Crystal record: Fe2Te3 (P-31c)

Fe2Te3 was modelled from Cr2Te3 (P-31c) by replacing Cr by Fe.

How was it computed?
The geometry is from PBEsol (VASP, 500 eV cutoff) under symmetry constraints. Single-point runs followed with r2SCAN (VASP). Values from the machine-learned potential PET-OMat-S follow a separate relaxation.

Computing times, on virtual CPUs of a shared Intel Xeon server
Method | k-points | One run
PBEsol (VASP) | 6×6×3 | 4.1 min on 16 CPUs
r2SCAN (VASP) | 6×6×3 | 14 min on 8 CPUs
PET-OMat-S | n/a | under 1 s on 1 CPU
One run is the wall time to compute the 20-atom cell from scratch, at fixed geometry with those k-points, plus any analysis of its bands, orbitals and charges, which differs between methods.

The density of states is a broadened average over interpolated bands, and can be 20% or more from the value at the Fermi level itself. Bulk Fe2Te3 was computed with parallel spins. At its relaxed geometry under PBEsol, the lower of two antiparallel starts ends about 25 meV per magnetic atom higher, and no other order was tried.

What does the calculation predict?
Property | Method and value
Formation energy (eV/atom) | PBEsol gives −0.115, PET-OMat-S gives −0.059
Spin moment per atom (μB) | PBEsol gives 0.41, r2SCAN gives 0.59
Volume per atom (Å³) | PBEsol gives 19.89, PET-OMat-S gives 20.57
Bulk modulus (GPa) | PET-OMat-S gives 74
Density of states within 0.4 eV of E_F (states/eV per atom) | PBEsol gives 0.94, r2SCAN gives 0.76

It has no band gap in PBEsol, and the states at the Fermi level are mainly Fe d. In Quantum ESPRESSO, PBEsol gives a formation energy of −0.052 eV/atom.

What is known of its stability?
At 0 K, PET-OMat-S finds no imaginary vibration in a supercell of 80 atoms.

Where are the atoms?
{"space_group": "P-31c (No. 163)", "abc_angstrom": [6.607, 6.607, 10.525], "angles": [90, 90, 120], "sites": [["Fe", "2c", 0.3333, 0.6667, 0.25], ["Fe", "2b", 0, 0, 0], ["Fe", "4f", 0.3333, 0.6667, 0.009], ["Te", "12i", 0.3336, 0.013, 0.3776]]}